Relaxed structures: MgB2C2

One point defect at a time was put into MgB2C2: B vacancy; C interstitial. The perfect cell has 60 atoms. Its lattice was held, and the atoms relaxed.

MgB2C2 (Pnnm), relaxed in r2SCAN+rVV10:
{"group": "Pnnm", "cell": {"a": 4.612, "b": 7.162, "c": 2.765}, "sites": [["B", "4g", 0.1148, 0.2708, 0.5], ["C", "4g", 0.2162, 0.7801, 0.5], ["Mg", "2a", 0, 0, 0]]}

A neutral B vacancy in MgB2C2 (Pnnm), 60-atom cell, spin-polarized, relaxed in HSE06:
59
Lattice="-4.6079 7.2198 0 -4.6079 -7.2198 0 4.6079 0 8.2759" pbc="T T T"
C -3.3 -2.037 0
C -7.884 -1.937 0
B -6.339 -1.674 0
B -1.743 -1.718 0
Mg -4.464 -0.046 0
Mg -7.658 0.343 0
B -2.872 1.729 0
C -5.906 1.97 0
C -1.364 2.127 0
B -0.578 2.017 1.342
Mg -2.379 -3.666 1.359
B -4.073 -1.963 1.386
C -1.005 -1.721 1.378
C -5.591 -1.581 1.386
C -3.664 1.628 1.367
B -5.224 1.898 1.399
Mg -2.348 3.654 1.383
B -4.086 5.296 1.368
C -3.72 -5.547 1.558
Mg -0.167 -0.03 2.624
B -1.773 -1.742 2.742
B -2.883 1.674 2.739
C -3.297 5.225 2.75
B -2.877 -5.562 2.814
C -3.31 -2.041 2.767
B -6.381 -1.651 2.767
Mg -4.593 -0.036 2.802
C -5.96 1.953 2.78
C -1.352 2.008 2.753
Mg -2.315 -3.597 4.143
B 0.527 -1.953 4.125
C -5.606 -1.618 4.149
C -0.998 -1.618 4.127
C -3.661 1.611 4.103
B -5.181 1.925 4.143
B -0.573 1.925 4.133
Mg -2.315 3.623 4.133
B -4.081 -1.953 4.15
C 0.947 1.611 4.173
C -1.352 -5.212 5.523
C -3.297 -1.994 5.526
C 1.298 -2.041 5.509
B -1.773 -1.651 5.509
Mg 0.015 -0.036 5.474
B -2.877 1.658 5.462
B 1.725 1.674 5.537
C -1.352 1.953 5.496
B -1.773 5.478 5.534
Mg -4.775 -0.03 5.652
C -3.72 1.673 6.718
B -0.578 -5.203 6.934
Mg -2.348 -3.566 6.893
B 0.535 -1.963 6.89
B -4.086 -1.924 6.908
C -0.983 -1.581 6.89
C 0.944 1.627 6.909
B -0.616 1.898 6.877
Mg -2.379 3.554 6.917
C -1.005 5.499 6.898

A neutral B vacancy in MgB2C2 (Pnnm), 60-atom cell, spin-polarized, relaxed in PBEsol:
59
Lattice="-4.6173 7.1694 0 -4.6173 -7.1694 0 4.6173 0 8.298" pbc="T T T"
C -3.324 -2.028 0
C -7.918 -1.928 0
B -6.365 -1.663 0
B -1.761 -1.705 0
Mg -4.482 -0.043 0
Mg -7.623 0.372 0
B -2.859 1.706 0
C -5.895 1.974 0
C -1.353 2.102 0
B -0.559 2.008 1.342
Mg -2.387 -3.657 1.353
B -4.094 -1.956 1.389
C -1.024 -1.707 1.38
C -5.621 -1.572 1.391
C -3.651 1.609 1.372
B -5.214 1.893 1.396
Mg -2.359 3.627 1.387
B -4.108 5.256 1.368
C -3.723 -5.511 1.569
Mg -0.166 -0.028 2.625
B -1.792 -1.725 2.748
B -2.871 1.658 2.746
B -2.868 -5.532 2.815
C -3.336 -2.03 2.775
B -6.41 -1.633 2.775
Mg -4.601 -0.036 2.808
C -5.952 1.939 2.788
C -1.341 2.003 2.765
C -3.323 5.19 2.756
Mg -2.325 -3.571 4.15
B 0.512 -1.944 4.134
C -1.02 -1.603 4.137
C -3.653 1.602 4.113
B -0.558 1.919 4.144
Mg -2.325 3.599 4.148
B -4.105 -1.944 4.164
C -5.637 -1.603 4.161
C 0.965 1.602 4.185
B -5.176 1.919 4.154
C -1.341 -5.167 5.533
C -3.323 -1.979 5.542
C 1.281 -2.03 5.523
B -1.792 -1.633 5.523
Mg 0.016 -0.036 5.49
B -2.868 1.637 5.483
C -1.335 1.939 5.51
B 1.747 1.658 5.552
B -1.792 5.444 5.551
Mg -4.783 -0.028 5.673
C -3.723 1.659 6.729
Mg -2.359 -3.542 6.911
B 0.523 -1.956 6.909
B -4.108 -1.914 6.93
C -1.003 -1.572 6.907
C 0.967 1.609 6.926
B -0.596 1.893 6.902
Mg -2.387 3.512 6.945
C -1.024 5.462 6.918
B -0.559 -5.161 6.956

A neutral B vacancy in MgB2C2 (Pnnm), 60-atom cell, spin-polarized, relaxed in r2SCAN:
59
Lattice="-4.6176 7.202 0 -4.6176 -7.202 0 4.6176 0 8.2972" pbc="T T T"
C -3.313 -2.039 0
C -7.907 -1.932 0
B -6.355 -1.668 0
B -1.75 -1.714 0
Mg -4.475 -0.045 0
Mg -7.643 0.369 0
B -2.869 1.72 0
C -5.906 1.97 0
C -1.361 2.122 0
B -0.572 2.013 1.344
Mg -2.387 -3.669 1.357
B -4.084 -1.961 1.39
C -1.013 -1.713 1.381
C -5.609 -1.576 1.391
C -3.661 1.618 1.371
B -5.227 1.897 1.398
Mg -2.355 3.645 1.387
B -4.099 5.283 1.369
C -3.731 -5.538 1.57
Mg -0.165 -0.029 2.628
B -1.782 -1.736 2.747
B -2.885 1.668 2.747
B -2.882 -5.551 2.818
C -3.323 -2.041 2.774
B -6.399 -1.646 2.775
Mg -4.604 -0.036 2.808
C -5.967 1.949 2.786
C -1.352 2.008 2.764
C -3.31 5.211 2.756
B 0.524 -1.949 4.135
C -1.007 -1.61 4.136
C -3.665 1.607 4.112
B -0.571 1.923 4.145
Mg -2.322 3.614 4.146
Mg -2.322 -3.588 4.151
B -4.094 -1.949 4.162
C -5.624 -1.61 4.161
C 0.953 1.607 4.185
B -5.189 1.923 4.152
C -1.352 -5.194 5.533
C -3.31 -1.991 5.541
C 1.294 -2.041 5.523
B -1.781 -1.646 5.522
Mg 0.013 -0.036 5.49
B -2.882 1.651 5.479
C -1.349 1.949 5.511
B -1.782 5.466 5.55
B 1.733 1.668 5.55
Mg -4.783 -0.029 5.669
C -3.731 1.664 6.728
Mg -2.355 -3.557 6.911
B 0.533 -1.961 6.907
B -4.099 -1.919 6.928
C -0.991 -1.576 6.906
C 0.957 1.618 6.926
B -0.61 1.897 6.899
Mg -2.387 3.534 6.94
C -1.013 5.489 6.916
B -0.572 -5.189 6.953

A neutral B vacancy in MgB2C2 (Pnnm), 60-atom cell, spin-polarized, relaxed in r2SCAN+rVV10:
59
Lattice="-4.6116 7.1624 0 -4.6116 -7.1624 0 4.6116 0 8.2961" pbc="T T T"
C -5.958 -5.054 0
C -3.319 -2.031 0
C -7.907 -1.931 0
B -6.357 -1.662 0
B -1.759 -1.692 0
Mg -4.474 -0.044 0
Mg -7.635 0.361 0
B -2.851 1.701 0
C -5.891 1.963 0
B -0.56 2.006 1.342
Mg -2.381 -3.646 1.356
B -4.09 -1.956 1.39
C -1.022 -1.695 1.381
C -5.613 -1.566 1.391
C -3.644 1.605 1.37
B -5.209 1.892 1.398
Mg -2.355 3.621 1.387
B -4.105 5.25 1.368
C -3.714 -5.508 1.57
Mg -0.16 -0.028 2.632
B -1.792 -1.718 2.747
B -2.869 1.652 2.747
B -2.865 -5.524 2.817
C -3.331 -2.033 2.774
B -6.404 -1.632 2.775
Mg -4.6 -0.035 2.806
C -5.947 1.943 2.787
C -1.338 2 2.763
C -3.318 5.177 2.756
B 0.51 -1.944 4.134
C -1.017 -1.596 4.136
C -3.648 1.593 4.112
B -0.558 1.918 4.144
Mg -2.32 3.594 4.146
Mg -2.32 -3.568 4.15
B -4.101 -1.944 4.162
C -5.629 -1.596 4.16
C 0.964 1.593 4.184
B -5.169 1.918 4.152
C -1.338 -5.162 5.533
C -3.318 -1.985 5.54
C 1.28 -2.033 5.522
B -1.792 -1.632 5.521
Mg 0.012 -0.035 5.49
B -2.865 1.638 5.479
B 1.743 1.652 5.549
C -1.335 1.943 5.509
B -1.792 5.444 5.549
Mg -4.771 -0.028 5.664
C -3.714 1.654 6.726
Mg -2.355 -3.541 6.909
B 0.521 -1.956 6.906
B -4.105 -1.912 6.928
C -1.001 -1.566 6.905
C 0.967 1.605 6.926
B -0.597 1.892 6.898
Mg -2.381 3.516 6.94
C -1.022 5.467 6.915
B -0.56 -5.157 6.954

A neutral C interstitial in MgB2C2 (Pnnm), 60-atom cell, spin-polarized, relaxed in HSE06:
61
Lattice="-4.6079 7.2198 0 -4.6079 -7.2198 0 4.6079 0 8.2759" pbc="T T T"
C -3.294 -1.969 0
B -6.421 -1.653 0.001
B -7.453 1.726 0.004
C -3.623 -5.563 1.379
Mg -2.192 -3.563 1.379
C -5.559 -2.31 1.379
B -4.022 -2.084 1.379
C -1.013 -1.53 1.379
C -5.866 -0.919 1.379
C -3.632 1.615 1.379
B -5.148 2.004 1.379
B -0.552 1.967 1.379
Mg -2.515 3.507 1.379
B -4.113 5.313 1.379
B -2.845 -5.494 2.755
C -3.294 -1.969 2.759
B -6.421 -1.653 2.757
B -1.784 -1.586 2.766
Mg 0.008 0.046 2.76
Mg -4.605 0.092 2.782
B -2.843 1.657 2.771
C -1.329 1.984 2.76
C -5.924 2.099 2.764
C -3.342 5.226 2.76
Mg -2.314 -3.566 4.147
B -4.085 -1.924 4.14
B 0.508 -1.917 4.14
C -5.605 -1.576 4.127
C -1.008 -1.544 4.148
C -3.631 1.625 4.146
C 0.986 1.64 4.135
B -5.152 2.006 4.145
B -0.547 1.968 4.132
Mg -2.278 3.64 4.117
C -1.324 -5.165 5.523
C -3.309 -1.98 5.52
C 1.299 -1.98 5.514
B -1.783 -1.624 5.53
Mg -4.619 0.039 5.523
Mg -0.011 0.039 5.512
B -2.849 1.701 5.521
B 1.759 1.701 5.514
C -1.324 2.055 5.512
B -1.783 5.596 5.504
B -0.547 -5.252 6.902
Mg -2.278 -3.58 6.918
B -4.1 -1.917 6.894
B 0.523 -1.924 6.895
C -0.997 -1.576 6.908
C -3.622 1.64 6.9
C 0.977 1.626 6.889
B -0.544 2.006 6.89
Mg -2.314 3.654 6.888
C -1.008 5.676 6.887
Mg 0.008 -7.174 8.274
B 2.824 -1.586 8.268
Mg 0.003 0.092 8.253
B 1.765 1.657 8.264
C 3.279 1.984 8.274
C -1.316 2.099 8.27
C 1.266 5.226 8.274

A neutral C interstitial in MgB2C2 (Pnnm), 60-atom cell, spin-polarized, relaxed in PBEsol (doubtful):
61
Lattice="-4.6173 7.1694 0 -4.6173 -7.1694 0 4.6173 0 8.298" pbc="T T T"
C -7.956 -1.937 0.006
B -6.41 -1.661 0.007
B -7.472 1.717 0.003
C -3.632 -5.514 1.383
Mg -2.283 -3.526 1.383
C -5.56 -2.476 1.383
B -4.08 -1.964 1.383
C -1.021 -1.53 1.383
C -5.717 -1.054 1.383
C -3.645 1.595 1.383
B -5.166 1.999 1.383
B -0.561 1.96 1.383
Mg -2.612 3.474 1.383
B -4.12 5.306 1.383
B -2.855 -5.453 2.763
C -3.311 -1.902 2.775
B -6.41 -1.661 2.759
B -1.795 -1.566 2.775
Mg -4.601 0.097 2.789
Mg 0 0.053 2.768
B -2.85 1.634 2.779
C -1.333 1.952 2.769
C -5.937 2.079 2.77
C -3.338 5.233 2.76
B 0.518 -1.889 4.144
C -5.617 -1.587 4.137
C 0.989 1.635 4.146
B -0.551 1.953 4.142
Mg -2.281 3.608 4.122
Mg -2.311 -3.533 4.157
B -4.083 -1.896 4.157
C -1.01 -1.543 4.159
C -3.638 1.619 4.159
B -5.165 1.994 4.156
C -1.325 -5.128 5.537
C -3.314 -1.952 5.539
C 1.303 -1.952 5.525
B -1.78 -1.62 5.547
Mg -4.634 0.043 5.541
Mg -0.017 0.043 5.523
B -2.856 1.691 5.537
B 1.761 1.691 5.527
C -1.325 2.041 5.527
B -1.78 5.55 5.517
B -0.551 -5.217 6.922
Mg -2.281 -3.562 6.942
B -4.099 -1.889 6.92
B 0.535 -1.896 6.908
C -1 -1.587 6.928
C -3.628 1.635 6.918
C 0.98 1.619 6.905
B -0.548 1.994 6.909
Mg -2.311 3.637 6.907
C -1.01 5.626 6.905
Mg 0 -7.117 8.297
C 1.307 -1.902 8.289
B 2.823 -1.566 8.29
Mg 0.017 0.097 8.275
B 1.767 1.634 8.285
C 3.285 1.952 8.295
C -1.319 2.079 8.294

A neutral C interstitial in MgB2C2 (Pnnm), 60-atom cell, spin-polarized, relaxed in r2SCAN:
61
Lattice="-4.6176 7.202 0 -4.6176 -7.202 0 4.6176 0 8.2972" pbc="T T T"
C -3.302 -1.971 0
B -6.438 -1.643 0.004
B -7.466 1.721 0.004
C -3.627 -5.552 1.383
Mg -2.195 -3.555 1.383
C -5.567 -2.301 1.383
B -4.03 -2.089 1.383
C -1.019 -1.523 1.383
C -5.894 -0.901 1.383
C -3.637 1.608 1.383
B -5.156 2.001 1.383
B -0.551 1.961 1.383
Mg -2.514 3.499 1.383
B -4.125 5.297 1.383
B -2.849 -5.481 2.762
C -3.302 -1.971 2.766
B -6.438 -1.643 2.761
B -1.79 -1.582 2.774
Mg 0.01 0.045 2.768
Mg -4.617 0.09 2.787
B -2.847 1.651 2.778
C -1.328 1.98 2.767
C -5.933 2.098 2.772
C -3.354 5.207 2.767
C -5.619 -1.568 4.136
C 0.992 1.633 4.145
B -0.546 1.964 4.143
Mg -2.283 3.633 4.126
Mg -2.319 -3.557 4.158
B -4.095 -1.92 4.15
B 0.507 -1.914 4.151
C -1.013 -1.537 4.159
C -3.636 1.619 4.157
B -5.161 2.002 4.156
C -1.324 -5.149 5.538
C -3.318 -1.977 5.534
C 1.299 -1.977 5.529
B -1.788 -1.618 5.545
Mg -4.627 0.039 5.536
Mg -0.01 0.039 5.527
B -2.852 1.697 5.535
B 1.765 1.697 5.528
C -1.324 2.053 5.525
B -1.788 5.584 5.518
B -0.546 -5.239 6.92
Mg -2.283 -3.569 6.937
B -4.111 -1.914 6.912
B 0.522 -1.92 6.913
C -1.002 -1.568 6.927
C -3.626 1.633 6.918
C 0.982 1.619 6.906
B -0.543 2.002 6.907
Mg -2.319 3.645 6.905
C -1.013 5.665 6.904
Mg 0.01 -7.157 8.295
B 2.828 -1.582 8.289
Mg 0 0.09 8.276
B 1.77 1.651 8.285
C 3.289 1.98 8.296
C -1.316 2.098 8.291
C 1.264 5.207 8.296

A neutral C interstitial in MgB2C2 (Pnnm), 60-atom cell, spin-polarized, relaxed in r2SCAN+rVV10:
61
Lattice="-4.6116 7.1624 0 -4.6116 -7.1624 0 4.6116 0 8.2961" pbc="T T T"
C -3.31 -1.965 0
B -6.449 -1.626 0.005
B -7.44 1.708 0.004
C -3.607 -5.521 1.383
Mg -2.186 -3.535 1.383
C -5.57 -2.265 1.383
B -4.033 -2.089 1.383
C -1.031 -1.506 1.383
C -5.925 -0.869 1.383
C -3.618 1.585 1.383
B -5.133 1.992 1.383
B -0.535 1.958 1.383
Mg -2.508 3.478 1.383
B -4.137 5.257 1.383
B -2.828 -5.454 2.761
C -3.31 -1.965 2.765
B -6.449 -1.626 2.761
B -1.802 -1.565 2.774
Mg 0.015 0.044 2.767
Mg -4.611 0.084 2.786
B -2.828 1.632 2.778
C -1.312 1.975 2.766
C -5.909 2.093 2.772
C -3.366 5.167 2.767
B -4.106 -1.916 4.149
C -5.627 -1.553 4.134
C 1.006 1.619 4.144
B -0.53 1.959 4.142
Mg -2.283 3.611 4.125
Mg -2.314 -3.537 4.157
B 0.49 -1.912 4.151
C -1.027 -1.522 4.159
C -3.615 1.603 4.156
B -5.138 1.996 4.155
C -1.306 -5.116 5.537
C -3.329 -1.973 5.533
C 1.282 -1.973 5.528
B -1.801 -1.604 5.545
Mg -4.621 0.039 5.535
Mg -0.009 0.039 5.526
B -2.832 1.681 5.534
B 1.779 1.681 5.527
C -1.306 2.046 5.524
B -1.801 5.559 5.516
B -0.53 -5.204 6.92
Mg -2.283 -3.552 6.936
B -4.122 -1.912 6.91
B 0.506 -1.916 6.912
C -1.016 -1.553 6.927
C -3.605 1.619 6.917
C 0.996 1.603 6.905
B -0.526 1.996 6.906
Mg -2.314 3.625 6.904
C -1.027 5.64 6.902
Mg 0.015 -7.118 8.294
B 2.81 -1.565 8.287
Mg 0 0.084 8.275
B 1.784 1.632 8.284
C 3.3 1.975 8.295
C -1.297 2.093 8.289
C 1.245 5.167 8.294
